Relaxed structures: La2Si3N4O3

The amount of B in La2Si3N4O3 was varied, by putting it in place of one Si atom (next to 4 N) in cells of 48 and 24 atoms. In each cell the atoms and the lattice relaxed.

B substituting for Si (next to 4 N) in La2Si3N4O3 (P-421m), 8.33% B, spin-polarized, relaxed in PBEsol (VASP):
{"group": "I-4", "cell": {"a": 10.909, "c": 10.211}, "sites": [["B", "2d", 0, 0.5, 0.75], ["La", "8g", 0.0784, 0.2514, 0.0014], ["La", "8g", 0.0816, 0.2511, 0.5013], ["N", "8g", 0.0379, 0.6158, 0.664], ["N", "8g", 0.0454, 0.8747, 0.6539], ["N", "8g", 0.0457, 0.8766, 0.1529], ["N", "8g", 0.0519, 0.6211, 0.1524], ["O", "8g", 0.1171, 0.7484, 0.3879], ["O", "8g", 0.1185, 0.7522, 0.8906], ["O", "8g", 0.2448, 0.2531, 0.8297], ["Si", "2c", 0, 0.5, 0.25], ["Si", "4e", 0, 0, 0.2503], ["Si", "8g", 0.1012, 0.7456, 0.7294], ["Si", "8g", 0.1071, 0.7503, 0.2263]]}

B substituting for Si (next to 4 N) in La2Si3N4O3 (P-421m), 16.7% B, spin-polarized, relaxed in PBEsol (VASP):
{"group": "P-4", "cell": {"a": 7.662, "c": 5.108}, "sites": [["B", "1c", 0.5, 0.5, 0], ["La", "4h", 0.1732, 0.3329, 0.5026], ["N", "4h", 0.0819, 0.8299, 0.1919], ["N", "4h", 0.3429, 0.5713, 0.1734], ["O", "2g", 0, 0.5, 0.1571], ["O", "4h", 0.1312, 0.6324, 0.7178], ["Si", "1a", 0, 0, 0], ["Si", "4h", 0.1509, 0.6426, 0.0405]]}
